Relaxed structures: In4AlN4Sb

Biaxial strain was applied to In4AlN4Sb in the (0001) plane. Positive strain is tensile. Indices refer to the conventional cell of the ordered crystal (R3m). The atoms and the rest of the lattice relaxed, so that the only stress is the imposed one.

In4AlN4Sb (R3m), unstable to distortion according to a learned potential, relaxed in r2SCAN (VASP):
{"group": "R3m", "cell": {"a": 3.38, "c": 53.444}, "sites": [["Al", "3a", 0, 0, 0.0172], ["In", "3a", 0, 0, 0.1794], ["In", "3a", 0, 0, 0.4009], ["In", "3a", 0, 0, 0.6325], ["In", "3a", 0, 0, 0.7899], ["N", "3a", 0, 0, 0.052], ["N", "3a", 0, 0, 0.441], ["N", "3a", 0, 0, 0.6741], ["N", "3a", 0, 0, 0.83], ["Sb", "3a", 0, 0, 0.2331]]}

In4AlN4Sb (R3m), unstable to distortion according to a learned potential, relaxed in PBEsol (VASP):
{"group": "R3m", "cell": {"a": 3.379, "c": 51.759}, "sites": [["Al", "3a", 0, 0, 0.9851], ["In", "3a", 0, 0, 0.2093], ["In", "3a", 0, 0, 0.3713], ["In", "3a", 0, 0, 0.5998], ["In", "3a", 0, 0, 0.8181], ["N", "3a", 0, 0, 0.1679], ["N", "3a", 0, 0, 0.3284], ["N", "3a", 0, 0, 0.5585], ["N", "3a", 0, 0, 0.949], ["Sb", "3a", 0, 0, 0.7625]]}

In4AlN4Sb (R3m), -2% biaxial strain in the (0001) plane, relaxed in r2SCAN (VASP):
{"group": "R3m", "cell": {"a": 3.312, "c": 54.212}, "sites": [["Al", "3a", 0, 0, 0.0175], ["In", "3a", 0, 0, 0.1795], ["In", "3a", 0, 0, 0.4012], ["In", "3a", 0, 0, 0.6333], ["In", "3a", 0, 0, 0.7901], ["N", "3a", 0, 0, 0.0517], ["N", "3a", 0, 0, 0.4406], ["N", "3a", 0, 0, 0.6742], ["N", "3a", 0, 0, 0.8295], ["Sb", "3a", 0, 0, 0.2323]]}

In4AlN4Sb (R3m), -2% biaxial strain in the (0001) plane, relaxed in PBEsol (VASP):
{"group": "R3m", "cell": {"a": 3.311, "c": 52.596}, "sites": [["Al", "3a", 0, 0, 0.9847], ["In", "3a", 0, 0, 0.209], ["In", "3a", 0, 0, 0.3703], ["In", "3a", 0, 0, 0.5994], ["In", "3a", 0, 0, 0.8181], ["N", "3a", 0, 0, 0.1685], ["N", "3a", 0, 0, 0.3282], ["N", "3a", 0, 0, 0.559], ["N", "3a", 0, 0, 0.9493], ["Sb", "3a", 0, 0, 0.7636]]}

In4AlN4Sb (R3m), -1% biaxial strain in the (0001) plane, relaxed in r2SCAN (VASP):
{"group": "R3m", "cell": {"a": 3.346, "c": 53.861}, "sites": [["Al", "3a", 0, 0, 0.9826], ["In", "3a", 0, 0, 0.21], ["In", "3a", 0, 0, 0.367], ["In", "3a", 0, 0, 0.5989], ["In", "3a", 0, 0, 0.8206], ["N", "3a", 0, 0, 0.1703], ["N", "3a", 0, 0, 0.3258], ["N", "3a", 0, 0, 0.5592], ["N", "3a", 0, 0, 0.9481], ["Sb", "3a", 0, 0, 0.7674]]}

In4AlN4Sb (R3m), -1% biaxial strain in the (0001) plane, relaxed in PBEsol (VASP):
{"group": "R3m", "cell": {"a": 3.345, "c": 52.145}, "sites": [["Al", "3a", 0, 0, 0.0151], ["In", "3a", 0, 0, 0.1819], ["In", "3a", 0, 0, 0.4004], ["In", "3a", 0, 0, 0.6291], ["In", "3a", 0, 0, 0.7909], ["N", "3a", 0, 0, 0.0508], ["N", "3a", 0, 0, 0.4413], ["N", "3a", 0, 0, 0.6717], ["N", "3a", 0, 0, 0.8318], ["Sb", "3a", 0, 0, 0.2371]]}

In4AlN4Sb (R3m), +1% biaxial strain in the (0001) plane, relaxed in r2SCAN (VASP):
{"group": "R3m", "cell": {"a": 3.414, "c": 52.978}, "sites": [["Al", "3a", 0, 0, 0.983], ["In", "3a", 0, 0, 0.2102], ["In", "3a", 0, 0, 0.3681], ["In", "3a", 0, 0, 0.5994], ["In", "3a", 0, 0, 0.8205], ["N", "3a", 0, 0, 0.1697], ["N", "3a", 0, 0, 0.3261], ["N", "3a", 0, 0, 0.5588], ["N", "3a", 0, 0, 0.9479], ["Sb", "3a", 0, 0, 0.7662]]}

In4AlN4Sb (R3m), +1% biaxial strain in the (0001) plane, relaxed in PBEsol (VASP):
{"group": "R3m", "cell": {"a": 3.413, "c": 51.464}, "sites": [["Al", "3a", 0, 0, 0.9851], ["In", "3a", 0, 0, 0.2095], ["In", "3a", 0, 0, 0.3715], ["In", "3a", 0, 0, 0.6], ["In", "3a", 0, 0, 0.8184], ["N", "3a", 0, 0, 0.1678], ["N", "3a", 0, 0, 0.3282], ["N", "3a", 0, 0, 0.5583], ["N", "3a", 0, 0, 0.9488], ["Sb", "3a", 0, 0, 0.7623]]}

In4AlN4Sb (R3m), +2% biaxial strain in the (0001) plane, relaxed in r2SCAN (VASP):
{"group": "R3m", "cell": {"a": 3.448, "c": 52.529}, "sites": [["Al", "3a", 0, 0, 0.9833], ["In", "3a", 0, 0, 0.2103], ["In", "3a", 0, 0, 0.3688], ["In", "3a", 0, 0, 0.5996], ["In", "3a", 0, 0, 0.8204], ["N", "3a", 0, 0, 0.1693], ["N", "3a", 0, 0, 0.3263], ["N", "3a", 0, 0, 0.5586], ["N", "3a", 0, 0, 0.9478], ["Sb", "3a", 0, 0, 0.7656]]}

In4AlN4Sb (R3m), +2% biaxial strain in the (0001) plane, relaxed in PBEsol (VASP):
{"group": "R3m", "cell": {"a": 3.446, "c": 51.229}, "sites": [["Al", "3a", 0, 0, 0.0149], ["In", "3a", 0, 0, 0.1813], ["In", "3a", 0, 0, 0.3999], ["In", "3a", 0, 0, 0.6284], ["In", "3a", 0, 0, 0.7903], ["N", "3a", 0, 0, 0.0515], ["N", "3a", 0, 0, 0.4418], ["N", "3a", 0, 0, 0.672], ["N", "3a", 0, 0, 0.8323], ["Sb", "3a", 0, 0, 0.2377]]}

In4AlN4Sb (R3m), +2% biaxial strain in the (0001) plane, other dimensions held, relaxed in r2SCAN (VASP):
{"group": "R3m", "cell": {"a": 3.448, "c": 53.445}, "sites": [["Al", "3a", 0, 0, 0.9821], ["In", "3a", 0, 0, 0.2108], ["In", "3a", 0, 0, 0.3668], ["In", "3a", 0, 0, 0.5992], ["In", "3a", 0, 0, 0.8217], ["N", "3a", 0, 0, 0.1705], ["N", "3a", 0, 0, 0.325], ["N", "3a", 0, 0, 0.5589], ["N", "3a", 0, 0, 0.9472], ["Sb", "3a", 0, 0, 0.7678]]}

In4AlN4Sb (R3m), +2% biaxial strain in the (0001) plane, other dimensions held, relaxed in PBEsol (VASP):
{"group": "R3m", "cell": {"a": 3.446, "c": 51.759}, "sites": [["Al", "3a", 0, 0, 0.0154], ["In", "3a", 0, 0, 0.1809], ["In", "3a", 0, 0, 0.4], ["In", "3a", 0, 0, 0.629], ["In", "3a", 0, 0, 0.7902], ["N", "3a", 0, 0, 0.0516], ["N", "3a", 0, 0, 0.4417], ["N", "3a", 0, 0, 0.6723], ["N", "3a", 0, 0, 0.8319], ["Sb", "3a", 0, 0, 0.237]]}
